Relaxed structures from a DFT study of interstitial Ti in CeO2 (Fm-3m)

They can include metastable forms and reference structures, such as a clean host or a free molecule. Learned potentials proposed many of the starting structures, and made any amorphous part.

A periodic cell (Ce20O40Ti, charge +2, net moment 2 μB), relaxed in HSE06:
61
Lattice="-2.7188 5.4377 8.1565 8.1565 5.4377 2.7188 -8.1565 5.4377 -2.7188" pbc="T T T"
O -6.779 6.781 -1.367
O -4.089 4.094 -1.34
O -4.081 6.797 -1.35
Ce -2.72 2.717 -0.007
Ce -5.438 5.459 0.025
Ce -2.72 8.156 0
O -1.352 4.093 1.335
O 1.375 4.087 1.348
O -1.355 6.796 1.342
O -1.351 9.517 1.342
O -4.064 4.077 1.361
O 4.072 4.079 1.37
O -4.056 6.779 1.365
O 1.341 6.784 1.362
O 4.068 6.782 1.383
O -6.857 6.867 1.429
O -4.053 9.529 1.365
O 1.343 9.524 1.364
Ce 0.013 2.718 2.554
Ce -2.691 5.418 2.718
Ce 2.716 5.412 2.744
Ti -8.158 8.157 2.715
Ce -5.274 8.155 2.728
Ce -0.028 8.155 2.692
Ce -2.689 10.896 2.719
O 6.805 6.784 4.049
O -6.871 9.444 4.012
O -9.462 9.454 4.01
O -1.285 4.006 4.136
O 1.307 4.016 4.142
O -4.07 6.786 4.091
O -1.368 6.8 4.059
O 1.377 6.805 4.066
O 4.093 6.795 4.084
O -4.074 9.53 4.095
O -1.369 9.506 4.06
O 1.376 9.512 4.065
O -4.087 12.225 4.06
O -1.293 12.294 4.127
Ce -0.001 5.604 5.434
Ce 2.743 8.157 5.407
Ce 0.001 10.709 5.435
Ce -5.466 10.849 5.435
Ce -2.878 13.595 5.424
Ce -2.747 8.155 5.46
O -1.297 12.305 6.72
O 1.294 12.294 6.74
O -4.092 6.794 6.788
O -1.375 6.806 6.803
O 1.369 6.799 6.812
O -4.09 9.516 6.791
O -1.376 9.512 6.803
O 1.369 9.505 6.811
O 4.072 9.528 6.776
O -4.101 12.219 6.785
Ce -2.717 10.895 8.127
Ce 0.024 8.156 8.181
Ce 2.689 10.903 8.151
Ce -0.008 13.592 8.316
O 4.052 9.527 9.503
Ce 5.44 10.852 10.842

A periodic cell (Ce20O40Ti, charge +5, net moment 1 μB), relaxed in DD-RSH-CAM:
61
Lattice="-2.7188 5.4377 8.1565 8.1565 5.4377 2.7188 -8.1565 5.4377 -2.7188" pbc="T T T"
O -6.782 6.697 -1.27
Ce -5.355 5.337 -0.106
Ce -2.71 2.659 0.022
Ce -2.732 8.153 0
Ce -0.072 5.348 0.084
O 1.373 9.418 1.189
O -4.045 4.011 1.307
O 1.33 6.671 1.303
O -1.43 6.824 1.338
O 1.351 3.959 1.36
O 4.061 4.07 1.366
O -4.173 6.694 1.373
O -4.065 9.414 1.373
O -1.343 9.569 1.356
O -1.344 4.093 1.467
O 4.083 6.755 1.519
O -7.142 7.204 1.756
Ce 0.01 2.632 2.488
Ce -0.047 8.221 2.624
Ce -2.755 5.477 2.69
Ti -8.17 8.417 2.736
Ce -2.7 10.898 2.737
Ce 2.698 5.349 2.808
Ce -5.181 8.109 2.782
O -9.532 9.714 3.74
O -7.039 9.205 3.924
O -1.493 12.215 3.933
O -1.332 6.792 4.01
O 6.845 6.807 3.962
O 1.396 7.011 4.019
O 1.384 9.723 3.965
O 1.286 4.255 4.135
O 4.101 6.722 4.146
O -3.968 6.839 4.059
O -4.128 9.549 4.136
O -1.338 9.453 4.11
O -4.186 12.254 4.093
O -1.241 3.925 4.36
Ce 0.054 5.88 5.36
Ce 2.775 8.192 5.37
Ce 0.016 10.704 5.442
Ce -3.004 13.509 5.366
Ce -2.736 8.198 5.492
Ce -5.417 10.872 5.483
O -1.005 12.654 6.466
O 1.326 9.375 6.722
O -4.069 6.71 6.761
O 1.372 6.702 6.822
O -1.352 6.985 6.818
O -6.777 9.487 6.754
O 4.1 9.541 6.754
O -1.392 9.724 6.832
O -4.017 12.113 6.777
O -6.744 12.223 6.795
O -4.086 9.429 6.88
O 1.478 12.063 6.99
Ce 0.052 8.175 8.191
Ce 2.717 10.845 8.173
Ce 0.096 13.389 8.438
O 4.063 9.409 9.539
Ce 5.38 10.876 10.835

A periodic cell (Ce20O40Ti, charge +4), relaxed in DD-RSH-CAM:
61
Lattice="-2.7188 5.4377 8.1565 8.1565 5.4377 2.7188 -8.1565 5.4377 -2.7188" pbc="T T T"
O -6.757 6.696 -1.296
Ce -5.367 5.37 -0.079
Ce -2.721 2.672 -0.002
Ce -2.722 8.186 -0.004
Ce -0.077 5.369 0.072
O -4.064 4.014 1.298
O 1.313 6.696 1.291
O -1.438 6.846 1.349
O -1.323 9.57 1.344
O 1.326 3.972 1.353
O -1.368 4.124 1.419
O 4.036 4.132 1.37
O -4.173 6.717 1.37
O -4.031 9.43 1.362
O 1.387 9.409 1.358
O 4.056 6.842 1.477
O -7.129 7.228 1.711
Ce -0.031 2.636 2.457
Ce -2.767 5.489 2.669
Ce -0.059 8.199 2.662
Ti -8.16 8.38 2.716
Ce -2.683 10.906 2.712
Ce 2.681 5.392 2.805
Ce -5.186 8.172 2.759
O -7.025 9.216 3.9
O -1.437 12.074 3.93
O -1.369 6.691 4.035
O 6.814 6.842 3.956
O -3.997 6.897 4.045
O -9.545 9.741 3.99
O 1.392 9.75 4.036
O 4.07 6.728 4.132
O 1.344 7.028 4.059
O -1.341 9.374 4.114
O -4.126 9.604 4.119
O -4.165 12.334 4.105
O 1.379 4.304 4.159
O -1.138 3.776 4.25
Ce -0.002 5.811 5.434
Ce 2.754 8.195 5.383
Ce -0.003 10.707 5.434
Ce -2.979 13.61 5.393
Ce -2.759 8.194 5.488
Ce -5.396 10.927 5.481
O -1.035 12.665 6.44
O -4.076 6.728 6.738
O -6.795 9.562 6.732
O 1.364 6.693 6.834
O -1.349 7.028 6.81
O 1.335 9.376 6.755
O 4.12 9.604 6.751
O -1.4 9.75 6.833
O -3.989 12.152 6.781
O -6.725 12.284 6.801
O -4.099 9.451 6.852
O 1.432 12.077 6.941
Ce -2.687 5.394 8.065
Ce 0.053 8.2 8.207
Ce 2.678 10.905 8.157
Ce 0.024 13.511 8.413
O 4.025 9.43 9.508

A periodic cell (Ce20O40Ti, charge +3, net moment 1 μB), relaxed in DD-RSH-CAM:
61
Lattice="-2.7188 5.4377 8.1565 8.1565 5.4377 2.7188 -8.1565 5.4377 -2.7188" pbc="T T T"
O -6.752 6.725 -1.305
Ce -2.717 2.672 -0.004
Ce -5.382 5.385 -0.041
Ce -0.037 5.396 0.028
Ce -2.732 8.173 0.019
O -4.045 4.019 1.326
O 1.361 4.014 1.333
O 1.313 6.725 1.303
O 1.372 9.449 1.346
O -1.34 4.122 1.368
O 4.045 4.11 1.378
O -4.136 6.722 1.364
O -1.412 6.831 1.359
O -4.049 9.456 1.375
O -1.329 9.555 1.359
O 4.051 6.831 1.455
O -7.028 7.028 1.643
Ce 0 2.692 2.51
Ti -8.234 8.258 2.635
Ce -2.723 5.455 2.706
Ce -0.032 8.178 2.661
Ce -2.672 10.922 2.734
Ce 2.696 5.384 2.775
Ce -5.265 8.146 2.757
O -6.998 9.247 3.883
O 6.818 6.821 3.999
O -9.541 9.579 4.007
O 1.403 9.614 4.04
O -1.394 12.256 4.013
O 1.324 4.142 4.079
O 4.094 6.736 4.13
O -1.351 6.771 4.057
O -3.999 6.852 4.055
O 1.367 6.91 4.063
O -1.346 9.463 4.091
O -4.11 9.575 4.119
O -4.128 12.284 4.093
O -1.235 3.954 4.188
Ce -0.003 5.727 5.427
Ce 2.767 8.158 5.391
Ce -2.931 13.615 5.41
Ce -2.756 8.176 5.471
Ce 0.024 10.659 5.457
Ce -5.404 10.897 5.473
O -1.1 12.46 6.548
O -4.081 6.745 6.754
O 1.37 6.696 6.821
O -1.353 6.908 6.809
O 1.342 9.381 6.774
O -4.097 9.465 6.825
O -6.8 9.559 6.756
O -1.392 9.615 6.823
O 4.087 9.57 6.767
O -4.025 12.166 6.789
O -6.744 12.267 6.806
O 1.447 12.107 6.921
Ce -2.695 16.259 8.094
Ce 0.042 8.156 8.207
Ce 2.686 10.9 8.167
Ce 0.013 13.54 8.313
O 4.035 9.455 9.533

A periodic cell (Ce20O40Ti, charge +2, net moment 2 μB), relaxed in DD-RSH-CAM:
61
Lattice="-2.7188 5.4377 8.1565 8.1565 5.4377 2.7188 -8.1565 5.4377 -2.7188" pbc="T T T"
O -6.781 6.784 -1.368
O -4.09 4.09 -1.342
O -4.084 6.797 -1.348
Ce -2.719 2.717 -0.002
Ce -5.439 5.459 0.027
Ce -2.718 8.156 -0.004
O -1.347 4.09 1.336
O 1.374 4.084 1.348
O -1.354 6.797 1.342
O -1.351 9.518 1.342
O -4.064 4.077 1.361
O 4.07 4.08 1.372
O -4.057 6.784 1.37
O 1.342 6.784 1.363
O 4.066 6.788 1.38
O -6.85 6.862 1.424
O -4.054 9.523 1.369
O 1.345 9.522 1.365
Ce 0.015 2.717 2.557
Ce -2.69 5.415 2.717
Ce 2.716 5.413 2.748
Ti -8.157 8.157 2.716
Ce -5.279 8.156 2.731
Ce -0.03 8.156 2.686
Ce -2.686 10.9 2.719
O -6.866 9.448 4.022
O -9.469 9.458 4.013
O -1.291 4.011 4.129
O 1.313 4.021 4.137
O -4.07 6.79 4.09
O -1.365 6.8 4.062
O 1.372 6.806 4.07
O 4.093 6.793 4.084
O 6.81 6.788 4.051
O -4.073 9.526 4.093
O -1.365 9.505 4.063
O 1.372 9.511 4.07
O -4.086 12.227 4.06
O -1.297 12.29 4.122
Ce 0 5.599 5.434
Ce 2.75 8.155 5.405
Ce 0 10.713 5.435
Ce -5.467 10.855 5.434
Ce -2.879 13.594 5.418
Ce -2.747 8.155 5.465
O -1.305 12.301 6.725
O 1.298 12.29 6.748
O -4.093 6.794 6.786
O -1.371 6.806 6.8
O 1.365 6.8 6.807
O -4.093 9.514 6.788
O -1.372 9.512 6.801
O 1.365 9.505 6.805
O 4.072 9.528 6.778
O -4.099 12.221 6.782
Ce -2.717 10.896 8.124
Ce 0.031 8.156 8.184
Ce 2.687 10.899 8.15
Ce -0.017 13.592 8.314
O 4.055 9.524 9.501
Ce 5.441 10.85 10.841

A periodic cell (Ce20O40Ti, charge +5, atomic moments summing to 0.9 μB), relaxed in r2SCAN:
61
Lattice="-2.7188 5.4377 8.1565 8.1565 5.4377 2.7188 -8.1565 5.4377 -2.7188" pbc="T T T"
O -6.766 6.706 -1.318
Ce -5.385 5.383 -0.058
Ce -2.733 2.67 -0.023
Ce -2.707 8.147 -0.011
Ce -0.065 5.373 0.068
O -4.076 4.047 1.284
O 1.326 6.727 1.298
O -1.334 9.472 1.329
O -1.392 4.027 1.393
O 4.061 4.089 1.384
O -4.12 6.723 1.354
O -1.401 6.75 1.356
O 4.039 6.765 1.449
O 1.367 9.449 1.364
O -4.04 9.463 1.363
O 1.341 4.023 1.51
O -7.127 7.144 1.653
Ce -0.087 2.55 2.46
Ce -2.72 5.41 2.68
Ce -0.046 8.171 2.68
Ti -8.123 8.387 2.736
Ce -2.722 10.851 2.704
Ce 2.744 5.428 2.777
Ce -5.155 8.077 2.777
O -6.9 9.443 3.826
O 6.793 6.717 3.939
O -1.481 12.139 3.916
O 1.351 6.923 4.046
O -9.418 9.582 4.032
O 1.375 9.647 4.046
O -3.993 6.759 4.073
O -1.386 6.751 4.056
O 4.066 6.766 4.104
O -1.362 9.426 4.115
O -4.101 9.513 4.138
O -4.177 12.227 4.084
O -1.094 3.819 4.243
O 1.406 4.203 4.43
Ce 2.739 8.192 5.395
Ce -0.021 10.705 5.428
Ce -2.947 13.544 5.381
Ce -0.041 5.848 5.485
Ce -2.766 8.186 5.498
Ce -5.424 10.892 5.454
O -1.059 12.546 6.436
O -4.104 6.771 6.744
O -6.798 9.508 6.704
O 4.133 9.514 6.728
O 1.343 6.836 6.845
O -4.104 9.501 6.846
O 1.364 9.508 6.791
O -6.747 12.228 6.807
O -4.006 12.185 6.8
O -1.396 6.94 6.859
O -1.38 9.642 6.892
O 1.451 12.309 6.903
Ce 2.701 10.892 8.149
Ce -2.704 16.235 8.085
Ce 0.034 8.208 8.241
Ce -0.013 13.517 8.387
O 4.058 9.477 9.477
